LiCa4P3N6 (Im-3m)

LiCa4P3N6 was built from LiSr4B3N6 (Im-3m) by replacing Sr by Ca, then replacing B by P.

Method
The geometry is from r2SCAN (our DFT code, 500 eV cutoff) under symmetry constraints. Values from the hybrid HSE06 (our DFT code) and PBEsol (our DFT code) follow a separate relaxation.

Computing times, on virtual CPUs of a shared AMD EPYC server
Method | k-points | One run
r2SCAN (our DFT code) | 6×6×6 | 36 s on 1 CPU
PBEsol (our DFT code) | 6×6×6 | 20 s on 1 CPU
SCAN+rVV10 (VASP) | 6×6×6 | not given
SCAN (VASP) | 6×6×6 | not given
HSE06 (our DFT code) | 6×6×6 | 1.7 min on 6 CPUs
One run is the wall time to compute the 14-atom cell from scratch, at fixed geometry with those k-points, plus any analysis of its bands, orbitals and charges, which differs between methods.

A machine-learned potential finds that this structure, once disturbed, distorts and gains at least 393 meV per atom. The formation energy's elemental references include orthorhombic P. HSE06 tends to make a metal's bands too wide and its moments too large, so a GGA is often nearer to measurement. The density of states is a broadened average over interpolated bands, and can be 20% or more from the value at the Fermi level itself.

Structure
data_LiCa4P3N6
_symmetry_space_group_name_H-M 'Im-3m'
_symmetry_Int_Tables_number 229
_cell_length_a 7.436
_cell_length_b 7.436
_cell_length_c 7.436
_cell_angle_alpha 90
_cell_angle_beta 90
_cell_angle_gamma 90
loop_
_atom_site_label
_atom_site_fract_x
_atom_site_fract_y
_atom_site_fract_z
Li1 0 0 0
P1 0 0 0.5
N1 0 0 0.2894
Ca1 0.25 0.25 0.25

Properties
Formation energy (eV/atom): r2SCAN gives −0.574, HSE06 gives −0.384, PBEsol gives −0.532
Volume per atom (Å³): r2SCAN gives 14.69, HSE06 gives 14.90, PBEsol gives 14.35
Bulk modulus (GPa): HSE06 gives 64, PBEsol gives 69
Density of states within 0.4 eV of E_F (states/eV per atom): r2SCAN gives 0.35, HSE06 gives 0.23, PBEsol gives 0.41
Shear modulus (GPa): HSE06 gives 37, PBEsol gives 38

It has no band gap in r2SCAN, and the states at the Fermi level are mainly N p and Ca d. It has none in HSE06 either. The machine-learned potential SevenNet-0 disagrees on the shear modulus, giving 21 GPa.

Stability
At 0 K, r2SCAN finds it unstable, with imaginary vibration at the zone centre (down to 639i cm⁻¹).